Relaxed structures: Ba3Al2TiO8

One point defect at a time was put into Ba3Al2TiO8: O vacancy (site 8 of 8); Ba vacancy (6-fold site). The perfect cell has 28 atoms. Its lattice was held, and the atoms relaxed.

Ba3Al2TiO8 (Cm), relaxed in PBEsol (VASP):
{"group": "Cm", "cell": {"a": 14.215, "b": 3.808, "c": 7.825, "beta": 107.46}, "sites": [["Al", "2a", 0.0147, 0, 0.4435], ["Al", "2a", 0.445, 0.5, 0.0026], ["Ba", "2a", 0.1374, 0.5, 0.8215], ["Ba", "2a", 0.1588, 0.5, 0.3113], ["Ba", "2a", 0.3526, 0, 0.6795], ["O", "2a", 0.0057, 0, 0.8343], ["O", "2a", 0.0338, 0, 0.2243], ["O", "2a", 0.1437, 0, 0.5728], ["O", "2a", 0.2384, 0, 0.1623], ["O", "2a", 0.3183, 0.5, 0.8549], ["O", "2a", 0.3735, 0.5, 0.336], ["O", "2a", 0.421, 0, 0.0523], ["O", "2a", 0.4888, 0, 0.4662], ["Ti", "2a", 0.3683, 0, 0.2384]]}

A neutral O vacancy (site 8 of 8) in Ba3Al2TiO8 (Cm), 28-atom cell, relaxed in PBEsol (VASP):
27
Lattice="6.3729 3.6784 0.0004 -1.9707 7.3565 0 -3.254 3.0705 7.4646" pbc="T T T"
Al 4.631 7.15 0.03
O 4.688 5.221 0.4
O 3.702 8.852 0.37
O 1.926 4.443 1.167
O 0.936 8.151 1.169
O -1.014 3.686 1.687
O -2.096 7.307 1.733
Ti 3.53 4.875 1.778
Ti 2.546 8.58 1.766
Ba 0.957 2.208 2.284
Ba -0.015 5.929 2.299
O 2.888 6.69 2.47
O 1.841 10.348 2.593
Al -1.8 3.465 3.31
Al -2.826 7.124 3.369
O 4.649 5.201 3.502
O 3.672 8.856 3.502
O -0.345 3.852 4.324
O -1.319 7.531 4.304
Ba 1.338 8.294 5.041
Ba 0.33 11.866 5.049
Ba -1.376 5.591 6.137
Ba -2.39 9.171 6.135
O -3.783 6.857 6.216
O 1.027 6.202 6.336
O -0.033 9.833 6.378
Al 2.442 6.571 7.463
